Relaxed structures: BaGd2PdO5

Films of BaGd2PdO5 with (101) faces were cut to different thicknesses. Each has the bulk's composition, and bare surfaces. The in-plane lattice was held at the bulk's, and all atoms relaxed.

BaGd2PdO5 (P4/mbm), spin-polarized, relaxed in PBEsol:
{"group": "P4/mbm", "cell": {"a": 6.554, "c": 5.833}, "sites": [["Ba", "2a", 0, 0, 0], ["Gd", "4h", 0.1736, 0.6736, 0.5], ["O", "2b", 0, 0, 0.5], ["O", "8k", 0.1417, 0.3583, 0.2544], ["Pd", "2d", 0, 0.5, 0]]}

BaGd2PdO5 (P4/mbm), spin-polarized, relaxed in r2SCAN:
{"group": "P4/mbm", "cell": {"a": 6.608, "c": 5.882}, "sites": [["Ba", "2a", 0, 0, 0], ["Gd", "4h", 0.1736, 0.6736, 0.5], ["O", "2b", 0, 0, 0.5], ["O", "8k", 0.1414, 0.3586, 0.2548], ["Pd", "2d", 0, 0.5, 0]]}

The (101) surface of BaGd2PdO5 (P4/mbm), 4.4 Å film, spin-polarized, relaxed in PBEsol:
18
Lattice="6.5538 0 0 0 8.7737 0 0 0 16.6919" pbc="T T F"
Gd 5.161 8.525 6.677
O 5.969 1.782 6.807
O 4.438 6.447 6.902
O 3.311 0.592 7.337
Pd 3.343 4.873 7.294
Ba 6.465 4.863 7.522
O 0.721 7.766 7.611
O 2.105 3.406 7.7
Gd 1.257 1.328 8.013
Gd 4.534 2.136 8.679
O 5.382 0.058 8.992
O 3.998 4.472 9.08
Ba 3.188 7.375 9.17
O 0.034 2.872 9.355
Pd 0.066 7.365 9.398
O 1.161 5.791 9.79
O 2.692 1.682 9.885
Gd 1.884 3.713 10.015

The (101) surface of BaGd2PdO5 (P4/mbm), 4.4 Å film, spin-polarized, relaxed in r2SCAN:
18
Lattice="6.6086 0 0 0 8.8474 0 0 0 16.6919" pbc="T T F"
Gd 5.195 8.596 6.678
O 6.028 1.788 6.799
O 4.48 6.495 6.891
O 3.338 0.604 7.326
Pd 3.368 4.908 7.277
Ba 6.519 4.909 7.495
O 0.725 7.82 7.619
O 2.116 3.439 7.69
Gd 1.275 1.339 8
Gd 4.579 2.154 8.691
O 5.42 0.055 9.002
O 4.03 4.52 9.073
Ba 3.214 7.432 9.196
O 0.034 2.889 9.366
Pd 0.064 7.433 9.415
O 1.175 5.846 9.801
O 2.723 1.705 9.893
Gd 1.891 3.745 10.014

The (101) surface of BaGd2PdO5 (P4/mbm), 6.5 Å film, spin-polarized, relaxed in PBEsol:
27
Lattice="6.5538 0 0 0 8.7737 0 0 0 18.8706" pbc="T T F"
O 4.557 6.362 6.641
Gd 5.176 8.453 6.736
O 5.975 1.791 6.808
Pd 3.494 4.841 7.18
Ba 0.187 4.918 7.41
O 3.333 0.549 7.452
O 0.653 7.781 7.573
O 2.382 3.305 7.891
Gd 1.241 1.296 7.967
Gd 4.511 2.212 8.562
O 4.42 4.643 8.841
O 5.451 0.194 9.128
O 0 2.956 9.435
Pd 0 7.343 9.435
Ba 3.277 7.343 9.435
O 1.103 5.718 9.742
O 2.134 1.269 10.029
Gd 2.043 3.7 10.308
Gd 5.313 4.616 10.904
O 4.171 2.607 10.98
O 5.901 6.904 11.297
O 3.221 5.363 11.418
Ba 6.366 0.994 11.461
Pd 3.06 1.071 11.691
O 0.579 4.121 12.063
Gd 1.378 6.233 12.134
O 1.997 8.324 12.23

The (101) surface of BaGd2PdO5 (P4/mbm), 6.5 Å film, spin-polarized, relaxed in r2SCAN:
27
Lattice="6.6086 0 0 0 8.8474 0 0 0 18.8706" pbc="T T F"
O 4.601 6.419 6.612
Gd 5.222 8.529 6.726
O 6.037 1.806 6.787
Pd 3.533 4.888 7.165
O 3.367 0.565 7.436
Ba 0.199 4.966 7.38
O 0.662 7.851 7.561
Gd 1.263 1.305 7.948
O 2.423 3.336 7.896
Gd 4.563 2.239 8.555
O 4.483 4.695 8.822
O 5.491 0.191 9.128
O 0 2.981 9.435
Pd 0 7.404 9.435
Ba 3.304 7.404 9.435
O 1.118 5.771 9.743
O 2.126 1.267 10.049
Gd 2.045 3.722 10.316
Gd 5.345 4.656 10.922
O 4.186 2.625 10.974
O 5.947 6.958 11.309
O 3.241 5.396 11.435
Ba 6.409 0.995 11.49
Pd 3.075 1.073 11.706
O 0.571 4.155 12.083
Gd 1.387 6.28 12.145
O 2.008 8.39 12.259

The (101) surface of BaGd2PdO5 (P4/mbm), 8.7 Å film, spin-polarized, relaxed in PBEsol:
36
Lattice="6.5538 0 0 0 8.7737 0 0 0 21.0493" pbc="T T F"
O 4.637 6.273 6.59
O 5.915 1.765 6.797
Gd 5.155 8.415 6.763
Pd 3.529 4.81 7.181
O 3.305 0.513 7.393
Ba 0.202 4.911 7.37
O 0.688 7.748 7.628
O 2.359 3.29 7.772
Gd 1.236 1.282 7.933
Gd 4.477 2.173 8.537
O 4.062 4.698 9.029
O 5.413 0.207 9.087
O 6.483 3.058 9.354
Pd 6.427 7.329 9.419
Ba 3.107 7.35 9.501
O 2.237 1.4 9.911
O 0.918 5.67 9.87
Gd 2.11 3.763 10.174
Gd 5.387 4.597 10.875
O 5.514 6.96 11.138
O 4.195 2.69 11.179
Ba 6.384 1.009 11.548
Pd 3.15 1.031 11.63
O 3.206 5.302 11.696
O 0.785 3.662 12.02
O 2.136 8.153 11.963
Gd 1.2 6.186 12.512
Gd 4.513 7.077 13.116
O 5.636 5.069 13.278
O 3.965 0.612 13.421
Ba 3.478 3.448 13.679
O 0.028 7.846 13.656
Pd 0.253 3.549 13.868
O 2.638 6.595 14.252
Gd 1.878 8.718 14.287
O 1.36 2.086 14.459

The (101) surface of BaGd2PdO5 (P4/mbm), 8.7 Å film, spin-polarized, relaxed in r2SCAN:
36
Lattice="6.6086 0 0 0 8.8474 0 0 0 21.0493" pbc="T T F"
O 4.655 6.347 6.599
Gd 5.198 8.495 6.737
O 5.972 1.79 6.782
Pd 3.54 4.856 7.158
Ba 0.178 4.941 7.348
O 3.338 0.533 7.355
O 0.69 7.818 7.607
O 2.371 3.323 7.754
Gd 1.257 1.29 7.908
Gd 4.519 2.187 8.536
O 4.124 4.719 8.997
O 5.449 0.201 9.079
O 6.539 3.073 9.367
Pd 6.487 7.394 9.415
Ba 3.139 7.408 9.485
O 2.274 1.414 9.897
O 0.924 5.713 9.864
Gd 2.13 3.793 10.165
Gd 5.435 4.636 10.884
O 4.228 2.717 11.185
O 5.579 7.015 11.152
Pd 3.182 1.036 11.634
Ba 6.443 1.022 11.565
O 3.235 5.357 11.683
O 2.145 8.229 11.97
O 0.819 3.711 12.052
Gd 1.215 6.243 12.513
Gd 4.561 7.139 13.142
O 5.675 5.106 13.296
O 3.994 0.612 13.442
Ba 3.482 3.488 13.701
O 0.034 7.897 13.694
Pd 0.236 3.574 13.891
O 2.668 6.64 14.268
Gd 1.894 8.782 14.313
O 1.35 2.082 14.45
